Crystal record: Al5InGa2Te2Se6 (Pm)

This crystal was modelled from In3GaTeSe3 (R3m; itself made from InSe by substitution) by replacing 83.3% of the In by Al in an ordered pattern.

rev-vdW-DF2: plane-wave DFT (VASP), gave the structure
HSE06+D3(BJ): hybrid DFT (VASP), at the rev-vdW-DF2 geometry
PET-MAD-S 1.6+D3(BJ): machine-learned potential, relaxed for itself

Computing times, on virtual CPUs of a shared Intel Xeon server
Method | k-points | One run
rev-vdW-DF2 (VASP) | 7×4×2 | 2.1 min on 8 CPUs
r2SCAN+D3(BJ) (VASP) | 7×4×2 | 6.5 min on 2 CPUs
SCAN+rVV10 (VASP) | 7×4×2 | 11 min on 2 CPUs
PBE0 (VASP) | 4×2×1 | 4.7 min on 6 CPUs
HSE06+D3(BJ) (VASP) | 4×2×1 | 4.9 min on 6 CPUs
PET-MAD-S 1.6+D3(BJ) | n/a | under 1 s on 1 CPU
One run is the wall time to compute the 16-atom cell from scratch, at fixed geometry with those k-points, plus any analysis of its bands, orbitals and charges, which differs between methods.

Spin-orbit coupling is left out of the properties listed below, though the crystal holds Te.

The crystal is monoclinic (Pm). Its primitive cell in extended XYZ format, in Å:
16
Lattice="1.9407 3.3614 0 -5.8114 3.3552 0.0035 1.9297 -1.1141 16.5397" pbc="T T T"
Ga 0.005 -0.003 0.073
Ga -1.934 3.358 0.073
Se -0.004 0.002 15.462
Se -1.943 3.363 15.453
Se -3.868 4.474 3.681
Se -1.937 1.118 3.671
Se -3.924 2.265 12.199
Se 0.029 2.224 12.332
Al 0.005 -0.003 2.574
Al -1.935 3.358 2.57
Al 1.905 1.141 11.025
Al -1.932 1.115 11.294
Al 1.875 1.158 8.424
In -1.872 1.081 8.656
Te -3.898 2.25 7.108
Te 0.015 2.232 6.933

Property | rev-vdW-DF2 | HSE06+D3(BJ) | PET-MAD-S 1.6+D3(BJ)
Band gap (eV) | 0.55 | 1.20 | n/a
Formation energy (eV/atom) | −0.560 | n/a | −0.652
Volume per atom (Å³) | 26.93 | n/a | 26.54
Bulk modulus (GPa) | n/a | n/a | 31

In rev-vdW-DF2 the gap is nearly direct in this ordered cell; the valence edge is mainly Te p. PBE0 typically makes a semiconductor's gap 0.5 eV too wide. The hybrid PBE0 in the program VASP disagrees on the band gap, giving 1.86 eV.

At 0 K, PET-MAD-S 1.6+D3(BJ) finds no imaginary vibration in a supercell of 64 atoms.